Relaxed structures: Hf3TiO8

In Hf3TiO8, every Ti atom was replaced by Si, Zr or Sn. Each began in the structure of Hf3TiO8, and the atoms and the lattice relaxed within its symmetry.

Hf3TiO8 (Pmm2), unstable to distortion according to a learned potential, relaxed in LDA (VASP):
{"group": "Pmm2", "cell": {"a": 3.483, "b": 6.98, "c": 5.072}, "sites": [["Hf", "1c", 0.5, 0, 0.5068], ["Hf", "2g", 0, 0.2506, 0.0005], ["O", "1a", 0, 0, 0.2124], ["O", "1a", 0, 0, 0.7124], ["O", "1b", 0, 0.5, 0.1892], ["O", "1b", 0, 0.5, 0.6704], ["O", "2h", 0.5, 0.2525, 0.7992], ["O", "2h", 0.5, 0.2587, 0.3088], ["Ti", "1d", 0.5, 0.5, 0.4918]]}

Hf3SiO8 (Pmm2), unstable to distortion according to a learned potential, relaxed in LDA (VASP):
{"group": "Pmm2", "cell": {"a": 3.4, "b": 6.934, "c": 5.225}, "sites": [["Hf", "1c", 0.5, 0, 0.5197], ["Hf", "2g", 0, 0.2442, 0.0064], ["O", "1a", 0, 0, 0.2304], ["O", "1a", 0, 0, 0.7199], ["O", "1b", 0, 0.5, 0.1306], ["O", "1b", 0, 0.5, 0.6145], ["O", "2h", 0.5, 0.2441, 0.8106], ["O", "2h", 0.5, 0.2789, 0.3339], ["Si", "1d", 0.5, 0.5, 0.4829]]}

Hf3ZrO8 (Pmm2), relaxed in LDA (VASP):
{"group": "Pmm2", "cell": {"a": 3.536, "b": 7.071, "c": 5.085}, "sites": [["Hf", "1c", 0.5, 0, 0.5008], ["Hf", "2g", 0, 0.2491, 0], ["O", "1a", 0, 0, 0.2064], ["O", "1a", 0, 0, 0.7058], ["O", "1b", 0, 0.5, 0.2049], ["O", "1b", 0, 0.5, 0.71], ["O", "2h", 0.5, 0.2475, 0.7943], ["O", "2h", 0.5, 0.2483, 0.2921], ["Zr", "1d", 0.5, 0.5, 0.4993]]}

Hf3SnO8 (Pmm2), unstable to distortion according to a learned potential, relaxed in LDA (VASP):
{"group": "Pmm2", "cell": {"a": 3.514, "b": 7.109, "c": 5.153}, "sites": [["Hf", "1c", 0.5, 0, 0.5068], ["Hf", "2g", 0, 0.2466, 0.0008], ["O", "1a", 0, 0, 0.2062], ["O", "1a", 0, 0, 0.7048], ["O", "1b", 0, 0.5, 0.1832], ["O", "1b", 0, 0.5, 0.6928], ["O", "2h", 0.5, 0.2424, 0.8045], ["O", "2h", 0.5, 0.2502, 0.3029], ["Sn", "1d", 0.5, 0.5, 0.4899]]}

Hf3SiO8 (Pmm2), held on the lattice of Hf3TiO8, relaxed in LDA (VASP):
{"group": "Pmm2", "cell": {"a": 3.483, "b": 6.981, "c": 5.072}, "sites": [["Hf", "1c", 0.5, 0, 0.5188], ["Hf", "2g", 0, 0.2467, 0.0019], ["O", "1a", 0, 0, 0.2259], ["O", "1a", 0, 0, 0.7155], ["O", "1b", 0, 0.5, 0.144], ["O", "1b", 0, 0.5, 0.6299], ["O", "2h", 0.5, 0.2386, 0.8115], ["O", "2h", 0.5, 0.2796, 0.3306], ["Si", "1d", 0.5, 0.5, 0.478]]}
